CsKAgScCl6 (F-43m)

CsKAgScCl6 was derived from Cs2AgSbCl6 (Fm-3m) by replacing 50% of the Cs by K in an ordered pattern, then replacing Sb by Sc.

We optimised the atoms and lattice with plane-wave r2SCAN in VASP, keeping the symmetry. For comparison we relaxed it with PBE (VASP), the machine-learned potential PET-OMAD-S and r2SCAN+rVV10 (VASP).

Computing times, on virtual CPUs of a shared server
Method | k-points | One run
r2SCAN (VASP) | 5×5×5 | not given
r2SCAN (GPAW) | 5×5×5 | 11 min on 8 CPUs
PBE (VASP) | 5×5×5 | not given
r2SCAN+rVV10 (VASP) | 5×5×5 | not given
PET-OMAD-S | n/a | under 1 s on 1 CPU
One run is the wall time to compute the 10-atom cell from scratch, at fixed geometry with those k-points, plus any analysis of its bands, orbitals and charges, which differs between methods.

Band gap (eV): r2SCAN gives 3.58, PBE gives 3.27, r2SCAN+rVV10 gives 3.53
Formation energy (eV/atom): r2SCAN gives −2.045, PBE gives −1.786, PET-OMAD-S gives −1.804
Volume per atom (Å³): r2SCAN gives 28.01, PBE gives 28.98, PET-OMAD-S gives 27.03, r2SCAN+rVV10 gives 27.38
Harmonic-mean hole mass (m_e): r2SCAN gives 0.94, PBE gives 0.93, r2SCAN+rVV10 gives 0.91

In r2SCAN the gap is direct; the valence edge is mainly Ag d and Cl p; the conduction edge is mainly Sc d.

At 0 K, PET-OMAD-S finds it unstable, with imaginary vibration at the zone centre (down to 41i cm⁻¹).

data_CsKAgScCl6
_symmetry_space_group_name_H-M 'F-43m'
_symmetry_Int_Tables_number 216
_cell_length_a 10.386
_cell_length_b 10.386
_cell_length_c 10.386
_cell_angle_alpha 90
_cell_angle_beta 90
_cell_angle_gamma 90
loop_
_atom_site_label
_atom_site_fract_x
_atom_site_fract_y
_atom_site_fract_z
Cl1 0 0 0.2397
Ag1 0 0 0.5
Sc1 0 0 0
K1 0.25 0.25 0.25
Cs1 0.25 0.25 0.75

Sc has 6 Cl at 2.49 Å; Ag has 6 Cl at 2.70 Å.